Tetragonal SrAuP from first principles

The starting structure is a calculated one from the Alexandria database (agm003133136).

The geometry is from r2SCAN (our DFT code, 500 eV cutoff) under symmetry constraints. Single-point runs followed with WC (GPAW). Values from PBEsol (our DFT code) and the machine-learned potential MACE-MPA-0 follow a separate relaxation.

Computing times, on virtual CPUs of a shared AMD EPYC server
Method | k-points | One run
r2SCAN (our DFT code) | 8×8×8 | 66 s on 1 CPU
r2SCAN (VASP) | 8×8×8 | not given
PBEsol (our DFT code) | 8×8×8 | 38 s on 1 CPU
WC (GPAW) | 8×8×8 | not given
r2SCAN+D3(BJ) (our DFT code) | 8×8×8 | 42 s on 1 CPU
MACE-MPA-0 | n/a | under 1 s on 1 CPU
One run is the wall time to compute the 6-atom cell from scratch, at fixed geometry with those k-points, plus any analysis of its bands, orbitals and charges, which differs between methods.

The formation energy's elemental references include orthorhombic P. The density of states is a broadened average over interpolated bands, and can be 20% or more from the value at the Fermi level itself.

Formation energy (eV/atom): r2SCAN gives −1.004, PBEsol gives −0.911, MACE-MPA-0 gives −0.883
Volume per atom (Å³): r2SCAN gives 23.19, PBEsol gives 22.47, MACE-MPA-0 gives 23.59
Bulk modulus (GPa): PBEsol gives 75, MACE-MPA-0 gives 62
Density of states at E_F (states/eV per atom): r2SCAN gives 0.19, PBEsol gives 0.28, WC gives 0.27
Shear modulus (GPa): PBEsol gives 37, MACE-MPA-0 gives 30
Debye temperature from elasticity (K): PBEsol gives 256, MACE-MPA-0 gives 232

It has no band gap in r2SCAN.

At 0 K, PBEsol finds no imaginary vibration at the zone centre.

The crystal is tetragonal (I41md). Its primitive cell in JSON:
{"lattice_angstrom": [[0.0, -4.3161, 0.0], [-4.3161, 0.0, 0.0], [2.1581, -2.1581, -7.4694]], "species": ["P", "P", "Sr", "Sr", "Au", "Au"], "fractional": [[0.5847, 0.4153, 0.8306], [0.3347, 0.1653, 0.3306], [0.0, 0.0, 0.0], [0.75, 0.75, 0.5], [0.4159, 0.5841, 0.1682], [0.1659, 0.3341, 0.6682]]}